Ti3S3SeTe2 (Cm)

This crystal was modelled from Mo3S3SeTe2 (Cm; itself made from MoS2 by substitution) by replacing Mo by Ti.

r2SCAN+D3(BJ): meta-GGA DFT (VASP), gave the structure
HSE06+D3(BJ): hybrid DFT (VASP), at the r2SCAN+D3(BJ) geometry
rev-vdW-DF2: plane-wave DFT (VASP), relaxed for itself
TM: meta-GGA DFT (VASP), at the r2SCAN+D3(BJ) geometry

Computing times, on virtual CPUs of a shared Intel Xeon server
Method | k-points | One run
r2SCAN+D3(BJ) (VASP) | 7×7×5 | not given
r2SCAN+D3(BJ) (GPAW) | 7×7×5 | 5 min on 8 CPUs
rev-vdW-DF2 (VASP) | 7×7×5 | not given
TM (VASP) | 7×7×5 | not given
HSE06+D3(BJ) (VASP) | 4×4×3 | not given
One run is the wall time to compute the 9-atom cell from scratch, at fixed geometry with those k-points, plus any analysis of its bands, orbitals and charges, which differs between methods.

Spin-orbit coupling is left out of the properties listed below, though the crystal holds Te. The formation energy's elemental references include the S8 molecule. TM is Tao and Mo's meta-GGA, which comes from an expansion of the density matrix. TM typically makes a semiconductor's gap 1.0 eV too narrow. The density of states is a broadened average over interpolated bands, and can be 20% or more from the value at the Fermi level itself.

Band gap (eV): r2SCAN+D3(BJ) gives 0.35, HSE06+D3(BJ) gives 0.72, rev-vdW-DF2 gives 0.00, TM gives 0.16
Formation energy (eV/atom): r2SCAN+D3(BJ) gives −1.151, rev-vdW-DF2 gives −1.053
Volume per atom (Å³): r2SCAN+D3(BJ) gives 22.90, rev-vdW-DF2 gives 22.66
Density of states at E_F (states/eV per atom): rev-vdW-DF2 gives 0.35

In r2SCAN+D3(BJ) the gap is nearly direct; the conduction edge is mainly Ti d.

The crystal is monoclinic, Cm (No. 8), with a = 6.013 Å, b = 10.404 Å, c = 6.789 Å, β = 104.0°. Its sites are S 4b (0.060, 0.3337, 0.216), 2a (0.945, 0, 0.799); Se 2a (0.070, 0, 0.268); Ti 4b (0.169, 0.1637, 0.019), 2a (0.675, 0, 0.014); Te 4b (0.424, 0.1685, 0.721).